Computed properties of ZnScAlSnN4 (Pm)

This crystal was built from ZnGa2SnN4 (Pm; itself made from GaAlN2 by substitution) by replacing Ga by Sc, then replacing 50% of the Sc by Al in an ordered pattern.

Structure relaxed by PBEsol in the program VASP. Also run on that structure: the hybrid HSE06 (PySCF). Relaxed separately: the machine-learned potential PET-OMat-S.

Computing times, on virtual CPUs of a shared Intel Xeon server
Method | k-points | One run
PBEsol (VASP) | 5×8×5 | not given
LAK (VASP) | 5×8×5 | not given
HSE06 (PySCF) | 3×5×3 | 4.6 h on 1 CPU
PET-OMat-S | n/a | under 1 s on 1 CPU
One run is the wall time to compute the 8-atom cell from scratch, at fixed geometry with those k-points, plus any analysis of its bands, orbitals and charges, which differs between methods.

data_ZnScAlSnN4
_symmetry_space_group_name_H-M 'Pm'
_symmetry_Int_Tables_number 6
_cell_length_a 5.305
_cell_length_b 3.331
_cell_length_c 5.807
_cell_angle_alpha 90
_cell_angle_beta 90.11
_cell_angle_gamma 90
loop_
_atom_site_label
_atom_site_fract_x
_atom_site_fract_y
_atom_site_fract_z
N1 0.1428 0 0.6555
N2 0.6091 0 0.9838
N3 0.1101 0.5 0.1686
N4 0.6078 0.5 0.5252
Zn1 0.993 0.5 0.5089
Al1 0.4999 0 0.6638
Sc1 0.5081 0.5 0.1817
Sn1 0.0019 0 0.9792

Property | Method and value
Band gap (eV) | PBEsol gives 0.79, HSE06 gives 1.98
Formation energy (eV/atom) | PBEsol gives −0.793, PET-OMat-S gives −0.730
Volume per atom (Å³) | PBEsol gives 12.83, PET-OMat-S gives 13.21
Bulk modulus (GPa) | PBEsol gives 156, PET-OMat-S gives 141
Harmonic-mean electron mass (m_e) | PBEsol gives 0.178
Harmonic-mean hole mass (m_e) | PBEsol gives 0.44

In PBEsol the gap is direct; the valence edge is mainly N p. Local-orbital LDA in the program SIESTA disagrees on the formation energy, giving −1.138 eV/atom.

At 0 K, PBEsol finds no imaginary vibration at the zone centre. Its PBEsol energy of mixing from ZnSc2SnN4 and ZnAl2SnN4 in the Pm structure is +18 meV/atom.